Relaxed structures: HfTiGe2Si2

The amount of W in HfTiGe2Si2 was varied, by putting it in place of one Hf atom in cells of 36 and 24 atoms. In each cell the atoms and the lattice relaxed.

W substituting for Hf in HfTiGe2Si2 (F222), 16.7% W, relaxed in PBE (Quantum ESPRESSO):
{"group": "C222", "cell": {"a": 8.829, "b": 15.085, "c": 8.62}, "sites": [["Ge", "4i", 0, 0, 0.3302], ["Ge", "4j", 0, 0.5, 0.163], ["Ge", "8l", 0.0013, 0.3329, 0.3378], ["Ge", "8l", 0.0018, 0.1662, 0.8373], ["Hf", "2c", 0, 0.5, 0.5], ["Hf", "4g", 0, 0.3341, 0], ["Hf", "4h", 0, 0.1658, 0.5], ["Si", "4k", 0.25, 0.25, 0.589], ["Si", "4k", 0.25, 0.25, 0.9105], ["Si", "8l", 0.2436, 0.0822, 0.0898], ["Si", "8l", 0.2493, 0.4172, 0.4067], ["Ti", "4k", 0.25, 0.25, 0.2468], ["Ti", "8l", 0.2496, 0.4167, 0.7487], ["W", "2a", 0, 0, 0]]}

W substituting for Hf in HfTiGe2Si2 (F222), 25% W, relaxed in PBE (Quantum ESPRESSO):
{"group": "I222", "cell": {"a": 8.593, "b": 8.812, "c": 10.024}, "sites": [["Ge", "4e", 0.1621, 0.5, 0.5], ["Ge", "4f", 0.1688, 0.5, 0], ["Ge", "8k", 0.1621, 0.0039, 0.2516], ["Hf", "2a", 0, 0, 0], ["Hf", "4j", 0, 0.5, 0.2513], ["Si", "8k", 0.0906, 0.2437, 0.6228], ["Si", "8k", 0.0923, 0.2506, 0.1247], ["Ti", "8k", 0.2462, 0.2479, 0.8746], ["W", "2c", 0, 0, 0.5]]}
